Relaxed structures: W4Ge3Si5

One point defect at a time was put into W4Ge3Si5: Si vacancy (next to 1 Ge, 4 Si and 5 W); W vacancy (next to 6 Ge and 4 Si); W vacancy (next to 1 Ge and 9 Si). The perfect cell has 24 atoms. Its lattice was held, and the atoms relaxed.

W4Ge3Si5 (Amm2), relaxed in r2SCAN:
{"group": "Amm2", "cell": {"a": 3.253, "b": 6.512, "c": 15.889}, "sites": [["Ge", "2a", 0, 0, 0.1671], ["Ge", "2a", 0, 0, 0.3345], ["Ge", "2a", 0, 0, 0.6675], ["Si", "2a", 0, 0, 0.8332], ["Si", "4e", 0.5, 0.2446, 0.9183], ["Si", "4e", 0.5, 0.2486, 0.5793], ["W", "2a", 0, 0, 0.4999], ["W", "2a", 0, 0, 0.9989], ["W", "4e", 0.5, 0.2467, 0.7518]]}

W4Ge3Si5 (Amm2), relaxed in PBEsol:
{"group": "Amm2", "cell": {"a": 3.241, "b": 6.486, "c": 15.912}, "sites": [["Ge", "2b", 0.5, 0, 0.1669], ["Ge", "2b", 0.5, 0, 0.3346], ["Ge", "2b", 0.5, 0, 0.6671], ["Si", "2b", 0.5, 0, 0.8335], ["Si", "4d", 0, 0.245, 0.9181], ["Si", "4d", 0, 0.2488, 0.5796], ["W", "2b", 0.5, 0, 0.4999], ["W", "2b", 0.5, 0, 0.999], ["W", "4d", 0, 0.2466, 0.7518]]}

A neutral Si vacancy (next to 1 Ge, 4 Si and 5 W) in W4Ge3Si5 (Amm2), 24-atom cell, relaxed in r2SCAN:
23
Lattice="6.5056 0 0 0 -6.5123 0 3.2528 -3.2562 -7.9447" pbc="T T T"
W 8.132 -6.512 -7.924
W 4.879 -3.256 -7.897
Si 3.228 -8.112 -6.684
Si 6.531 -8.112 -6.684
Si 3.228 -4.913 -6.684
Si 6.531 -4.913 -6.684
Ge 4.879 -6.512 -5.303
Ge 4.879 -3.256 -5.307
Ge 8.132 -3.256 -5.304
Ge 8.132 -6.512 -5.097
W 3.307 -4.856 -3.969
W 6.451 -4.856 -3.969
W 3.307 -1.656 -3.969
W 6.451 -1.656 -3.969
Si 4.879 -6.512 -2.648
Ge 1.626 -3.256 -2.629
Ge 4.879 -3.256 -2.558
Si 3.17 -5.012 -1.347
Si 6.589 -5.012 -1.347
Si 3.17 -1.5 -1.347
Si 6.589 -1.5 -1.347
W 4.879 -6.512 -0.021
W 1.626 -3.256 -0.006

A neutral Si vacancy (next to 1 Ge, 4 Si and 5 W) in W4Ge3Si5 (Amm2), 24-atom cell, relaxed in PBEsol:
23
Lattice="6.4812 0 0 0 -6.4855 0 3.2406 -3.2428 -7.956" pbc="T T T"
W 8.102 -6.486 -7.937
W 4.861 -3.243 -7.905
Si 3.215 -8.078 -6.689
Si 6.507 -8.078 -6.689
Si 3.215 -4.893 -6.689
Si 6.507 -4.893 -6.689
Ge 4.861 -6.486 -5.312
Ge 4.861 -3.243 -5.312
Ge 8.102 -3.243 -5.311
Ge 8.102 -6.486 -5.109
W 3.292 -4.839 -3.972
W 6.43 -4.839 -3.972
W 3.292 -1.647 -3.972
W 6.43 -1.647 -3.972
Si 4.861 -6.486 -2.651
Ge 1.62 -3.243 -2.633
Ge 4.861 -3.243 -2.56
Si 3.152 -4.993 -1.356
Si 6.569 -4.993 -1.356
Si 3.152 -1.493 -1.356
Si 6.569 -1.493 -1.356
W 4.861 -6.486 -0.021
W 1.62 -3.243 -0.007

A neutral W vacancy (next to 6 Ge and 4 Si) in W4Ge3Si5 (Amm2), 24-atom cell, relaxed in r2SCAN:
23
Lattice="6.5056 0 0 0 -6.5123 0 3.2528 -3.2562 -7.9447" pbc="T T T"
Si 3.253 -8.141 -6.742
Si 6.506 -8.13 -6.671
Si 3.253 -4.899 -6.671
Si 6.506 -4.902 -6.642
Ge 4.844 -3.227 -5.273
Ge 8.167 -3.227 -5.273
Ge 4.83 -6.568 -5.243
Ge 8.181 -6.568 -5.243
W 6.506 -8.118 -3.946
W 3.253 -4.92 -3.945
W 6.506 -4.9 -3.944
Si 1.633 -6.516 -2.665
Si 4.873 -6.516 -2.665
Ge 1.666 -3.212 -2.662
Ge 4.839 -3.212 -2.662
Si 3.253 -4.923 -1.313
Si 6.506 -4.905 -1.331
Si 3.253 -1.595 -1.257
Si 6.506 -1.596 -1.312
W 1.627 -6.515 -0.021
W 4.879 -6.515 -0.021
W 1.63 -3.256 -0.002
W 4.876 -3.256 -0.002

A neutral W vacancy (next to 6 Ge and 4 Si) in W4Ge3Si5 (Amm2), 24-atom cell, relaxed in PBEsol:
23
Lattice="6.4812 0 0 0 -6.4855 0 3.2406 -3.2428 -7.956" pbc="T T T"
Si 3.241 -8.108 -6.749
Si 6.481 -8.097 -6.676
Si 3.241 -4.877 -6.676
Si 6.481 -4.881 -6.641
Ge 4.805 -6.548 -5.253
Ge 8.158 -6.548 -5.253
Ge 4.82 -3.209 -5.28
Ge 8.142 -3.209 -5.28
W 6.481 -8.085 -3.951
W 3.241 -4.899 -3.95
W 6.481 -4.881 -3.951
Si 1.636 -6.497 -2.668
Si 4.846 -6.497 -2.668
Ge 1.666 -3.192 -2.667
Ge 4.815 -3.192 -2.667
Si 3.241 -4.898 -1.316
Si 6.481 -4.883 -1.341
Si 3.241 -1.588 -1.263
Si 6.481 -1.592 -1.315
W 1.621 -6.488 -0.02
W 4.86 -6.488 -0.02
W 1.623 -3.242 -0.003
W 4.858 -3.242 -0.003

A neutral W vacancy (next to 1 Ge and 9 Si) in W4Ge3Si5 (Amm2), 24-atom cell, relaxed in r2SCAN:
23
Lattice="6.5056 0 0 0 -6.5123 0 3.2528 -3.2562 -7.9447" pbc="T T T"
W 8.132 -6.512 -7.94
Si 3.262 -8.142 -6.707
Si 6.496 -8.142 -6.707
Si 3.262 -4.882 -6.707
Si 6.496 -4.882 -6.707
Ge 4.879 -6.512 -5.286
Ge 8.132 -6.512 -5.3
Ge 4.879 -3.256 -5.342
Ge 8.132 -3.256 -5.295
W 3.254 -8.117 -3.939
W 6.504 -8.117 -3.939
W 3.254 -4.908 -3.939
W 6.504 -4.908 -3.939
Si 1.626 -6.512 -2.66
Si 4.879 -6.512 -2.632
Ge 1.626 -3.256 -2.625
Ge 4.879 -3.256 -2.618
Si 3.215 -4.952 -1.269
Si 6.543 -4.952 -1.269
Si 3.215 -1.561 -1.269
Si 6.543 -1.561 -1.269
W 4.879 -6.512 -0.014
W 1.626 -3.256 -0.002

A neutral W vacancy (next to 1 Ge and 9 Si) in W4Ge3Si5 (Amm2), 24-atom cell, relaxed in PBEsol:
23
Lattice="6.4812 0 0 0 -6.4855 0 3.2406 -3.2428 -7.956" pbc="T T T"
W 8.102 -6.486 -7.952
Si 3.257 -8.117 -6.714
Si 6.465 -8.117 -6.714
Si 3.257 -4.854 -6.714
Si 6.465 -4.854 -6.714
Ge 4.861 -6.486 -5.297
Ge 8.102 -6.486 -5.315
Ge 4.861 -3.243 -5.347
Ge 8.102 -3.243 -5.302
W 3.242 -8.084 -3.945
W 6.48 -8.084 -3.945
W 3.242 -4.887 -3.945
W 6.48 -4.887 -3.945
Si 1.62 -6.486 -2.664
Si 4.861 -6.486 -2.635
Ge 1.62 -3.243 -2.629
Ge 4.861 -3.243 -2.617
Si 3.198 -4.935 -1.272
Si 6.524 -4.935 -1.272
Si 3.198 -1.551 -1.272
Si 6.524 -1.551 -1.272
W 4.861 -6.485 -0.014
W 1.62 -3.243 -0.002
